Relaxed structures: MnCo3Ga4

In MnCo3Ga4, one Co atom in 12 (8-fold site) was replaced by Fe or Ir. All runs used one cell of 32 atoms, in which the atoms and the lattice relaxed.

MnCo3Ga4 (P4/mmm), spin-polarized, relaxed in r2SCAN (doubtful):
{"group": "P4/mmm", "cell": {"a": 2.887, "c": 11.697}, "sites": [["Co", "1b", 0, 0, 0.5], ["Co", "2g", 0, 0, 0.2593], ["Ga", "2h", 0.5, 0.5, 0.1418], ["Ga", "2h", 0.5, 0.5, 0.3802], ["Mn", "1a", 0, 0, 0]]}

MnCo3Ga4 (P4/mmm), spin-polarized, relaxed in r2SCAN+rVV10 (doubtful):
{"group": "P4/mmm", "cell": {"a": 2.837, "c": 12.011}, "sites": [["Co", "1b", 0, 0, 0.5], ["Co", "2g", 0, 0, 0.2616], ["Ga", "2h", 0.5, 0.5, 0.1438], ["Ga", "2h", 0.5, 0.5, 0.3808], ["Mn", "1a", 0, 0, 0]]}

Fe substituting for Co (8-fold site) in MnCo3Ga4 (P4/mmm), 1 in 12, spin-polarized, relaxed in r2SCAN (doubtful):
{"group": "I4/mmm", "cell": {"a": 5.75, "c": 23.677}, "sites": [["Co", "2b", 0, 0, 0.5], ["Co", "4c", 0, 0.5, 0], ["Co", "4e", 0, 0, 0.1214], ["Co", "4e", 0, 0, 0.3807], ["Co", "8g", 0, 0.5, 0.1211], ["Fe", "2a", 0, 0, 0], ["Ga", "16m", 0.2488, 0.2488, 0.3209], ["Ga", "16m", 0.2491, 0.2491, 0.0604], ["Mn", "4d", 0, 0.5, 0.25], ["Mn", "4e", 0, 0, 0.2497]]}

Fe substituting for Co (8-fold site) in MnCo3Ga4 (P4/mmm), 1 in 12, spin-polarized, relaxed in PBEsol:
{"group": "I4/mmm", "cell": {"a": 5.605, "c": 23.958}, "sites": [["Co", "2b", 0, 0, 0.5], ["Co", "4c", 0, 0.5, 0], ["Co", "4e", 0, 0, 0.1214], ["Co", "4e", 0, 0, 0.3801], ["Co", "8g", 0, 0.5, 0.121], ["Fe", "2a", 0, 0, 0], ["Ga", "16m", 0.2491, 0.2491, 0.0604], ["Ga", "16m", 0.2491, 0.2491, 0.3181], ["Mn", "4d", 0, 0.5, 0.25], ["Mn", "4e", 0, 0, 0.2494]]}

Fe substituting for Co (8-fold site) in MnCo3Ga4 (P4/mmm), 1 in 12, spin-polarized, relaxed in r2SCAN+rVV10 (doubtful):
{"group": "I4/mmm", "cell": {"a": 5.62, "c": 24.569}, "sites": [["Co", "2b", 0, 0, 0.5], ["Co", "4c", 0, 0.5, 0], ["Co", "4e", 0, 0, 0.1197], ["Co", "4e", 0, 0, 0.3812], ["Co", "8g", 0, 0.5, 0.1195], ["Fe", "2a", 0, 0, 0], ["Ga", "16m", 0.2494, 0.2494, 0.439], ["Ga", "16m", 0.2496, 0.2496, 0.3208], ["Mn", "4d", 0, 0.5, 0.25], ["Mn", "4e", 0, 0, 0.2499]]}

Ir substituting for Co (8-fold site) in MnCo3Ga4 (P4/mmm), 1 in 12, spin-polarized, relaxed in r2SCAN (doubtful):
{"group": "I4/mmm", "cell": {"a": 5.737, "c": 24.101}, "sites": [["Co", "2b", 0, 0, 0.5], ["Co", "4c", 0, 0.5, 0], ["Co", "4e", 0, 0, 0.1191], ["Co", "4e", 0, 0, 0.3783], ["Co", "8g", 0, 0.5, 0.1199], ["Ga", "16m", 0.2442, 0.2442, 0.4384], ["Ga", "16m", 0.2473, 0.2473, 0.1787], ["Ir", "2a", 0, 0, 0], ["Mn", "4d", 0, 0.5, 0.25], ["Mn", "4e", 0, 0, 0.2515]]}

Ir substituting for Co (8-fold site) in MnCo3Ga4 (P4/mmm), 1 in 12, spin-polarized, relaxed in PBEsol:
{"group": "I4/mmm", "cell": {"a": 5.609, "c": 24.282}, "sites": [["Co", "2b", 0, 0, 0.5], ["Co", "4c", 0, 0.5, 0], ["Co", "4e", 0, 0, 0.1203], ["Co", "4e", 0, 0, 0.3762], ["Co", "8g", 0, 0.5, 0.1221], ["Ga", "16m", 0.2438, 0.2438, 0.4375], ["Ga", "16m", 0.2478, 0.2478, 0.1826], ["Ir", "2a", 0, 0, 0], ["Mn", "4d", 0, 0.5, 0.25], ["Mn", "4e", 0, 0, 0.2507]]}

Ir substituting for Co (8-fold site) in MnCo3Ga4 (P4/mmm), 1 in 12, spin-polarized, relaxed in r2SCAN+rVV10 (doubtful):
{"group": "I4/mmm", "cell": {"a": 5.714, "c": 24.016}, "sites": [["Co", "2b", 0, 0, 0.5], ["Co", "4c", 0, 0.5, 0], ["Co", "4e", 0, 0, 0.1192], ["Co", "4e", 0, 0, 0.3781], ["Co", "8g", 0, 0.5, 0.1201], ["Ga", "16m", 0.2441, 0.2441, 0.4383], ["Ga", "16m", 0.2472, 0.2472, 0.179], ["Ir", "2a", 0, 0, 0], ["Mn", "4d", 0, 0.5, 0.25], ["Mn", "4e", 0, 0, 0.2516]]}
